Crystal record: Ta2CrCu (P4/mmm)

This crystal was derived from Ta2CrRu (P4/mmm) by replacing Ru by Cu.

Structure relaxed by r2SCAN in our DFT code. Relaxed separately: the hybrid HSE06 (our DFT code) and PBEsol (our DFT code).

Computing times, on virtual CPUs of a shared AMD EPYC server
Method | k-points | One run
r2SCAN (our DFT code) | 12×12×6 | 26 s on 1 CPU
PBEsol (our DFT code) | 12×12×6 | 24 s on 1 CPU
OFR2 (VASP) | 12×12×6 | not given
r2SCAN (our DFT code, second run) | 12×12×6 | 18 s on 1 CPU
HSE06 (our DFT code) | 10×10×5 | 43 s on 2 CPUs
HISS (our DFT code) | 10×10×5 | 42 s on 2 CPUs
RPA@r2SCAN (VASP) | n/a | not given
One run is the wall time to compute the 4-atom cell from scratch, at fixed geometry with those k-points, plus any analysis of its bands, orbitals and charges, which differs between methods. The RPA's time for a cell covers about twenty starts of its program, on the primitive cell and several k-meshes, which count as one run.

The properties listed below are for a state with no moment on Cr. HSE06 tends to make a metal's bands too wide and its moments too large, so a GGA is often nearer to measurement. The density of states is a broadened average over interpolated bands, and can be 20% or more from the value at the Fermi level itself.

The crystal is tetragonal (P4/mmm). Its primitive cell in fractional coordinates:
a, b, c = 3.134, 3.134, 6.017 Å; α, β, γ = 90°, 90°, 90°
Cr 0.5 0.5 0
Cu 0.5 0.5 0.5
Ta 0 0 0.2424
Ta 0 0 0.7576

Formation energy (eV/atom): r2SCAN gives 0.107, HSE06 gives 0.259, PBEsol gives 0.063
Volume per atom (Å³): r2SCAN gives 14.78, HSE06 gives 14.87, PBEsol gives 14.52
Bulk modulus (GPa): r2SCAN gives 213, HSE06 gives 207, PBEsol gives 217
Density of states at E_F (states/eV per atom): r2SCAN gives 0.87, HSE06 gives 0.70, PBEsol gives 0.91
Shear modulus (GPa): r2SCAN gives 51, HSE06 gives 53, PBEsol gives 45
Debye temperature from elasticity (K): r2SCAN gives 268, HSE06 gives 272, PBEsol gives 252

It has no band gap in r2SCAN, and the states at the Fermi level are mainly Ta d and Cr d. It has none in HSE06 or HISS either.

At 0 K, PBEsol finds no imaginary vibration at the zone centre. In r2SCAN it is unstable against its elements. The RPA's numerical error is about 5 meV per atom in a crystal with a clear gap and 15 in one without, or at times three times that, so it doesn't resolve smaller differences. Its formation energies count from magnetic elements whose own energies can be 0.1 to 0.2 eV per atom off. In RPA@r2SCAN (VASP), at the r2SCAN geometry, this crystal's formation energy from the elements is 0.082 eV/atom.